BiNiO3 (Imma)

This crystal was modelled from LaNiO3 (R-3c) by replacing La by Bi, then relaxing it anew from a structure of space group Imma.

Structure relaxed by r2SCAN in the program VASP. Also run on that structure: LDA+SOC (VASP). Relaxed separately: PBEsol (VASP) and the machine-learned potential SevenNet-l3i5.

Computing times, on virtual CPUs of a shared Intel Xeon server
Method | k-points | One run
r2SCAN (VASP) | 9×9×9 | not given
r2SCAN (GPAW) | 9×9×9 | 40 min on 8 CPUs
PBEsol (VASP) | 9×9×9 | not given
LDA+SOC (VASP) | 9×9×9 | not given
SCAN (VASP) | 9×9×9 | not given
OFR2 (VASP) | 9×9×9 | not given
HSE06 (VASP) | 5×5×5 | not given
SevenNet-l3i5 | n/a | 1.1 s on 1 CPU
PBEsol+DMFT (w2dynamics) | 8×8×8 | not given
One run is the wall time to compute the 10-atom cell from scratch, at fixed geometry with those k-points, plus any analysis of its bands, orbitals and charges, which differs between methods. DMFT's k-points and times are for primitive cells, which can have fewer atoms, and one run covers its bands and all the iterations of its loop.

A machine-learned potential finds that this structure, once disturbed, distorts and gains at least 30 meV per atom. r2SCAN tends to overstate a metal's moments. The density of states is a broadened average over interpolated bands, and can be 20% or more from the value at the Fermi level itself. The spins were started parallel, and another order may lie lower.

Formation energy (eV/atom): r2SCAN gives −1.157
Spin moment per atom (μB): r2SCAN gives 0.20, PBEsol gives 0.08, LDA+SOC gives 0.00
Volume per atom (Å³): r2SCAN gives 11.16, SevenNet-l3i5 gives 12.18
Bulk modulus (GPa): SevenNet-l3i5 gives 65
Density of states at E_F (states/eV per atom): r2SCAN gives 0.18, PBEsol gives 0.42, LDA+SOC gives 0.53

It has no band gap in r2SCAN, and the states at the Fermi level are mainly O p and Ni d. Dynamical mean-field theory (PBEsol+DMFT in w2dynamics; U = 8.9 eV and J = 0.93 eV on Ni d; a static U of 8 eV on O p) describes the paramagnet at 600 K. Such results depend on U and J, and some true Mott insulators stay metals. The paramagnet is a metal whose quasiparticles are damped, so its mass enhancement is rough. It has a mass enhancement of 2.7 and no large unscreened d moment.

A sample of this composition has been made, with a cell that fits P-1 (quoted by Ishiwata et al., 2005).

At 0 K, SevenNet-l3i5 finds it unstable, with imaginary vibration at the zone centre (down to 129i cm⁻¹).

{"space_group": "Imma (No. 74)", "abc_angstrom": [5.326, 7.645, 5.484], "angles": [90, 90, 90], "sites": [["O", "4e", 0, 0.75, 0.08], ["O", "8g", 0.25, 0.0513, 0.25], ["Ni", "4a", 0, 0, 0], ["Bi", "4e", 0, 0.25, 0.4815]]}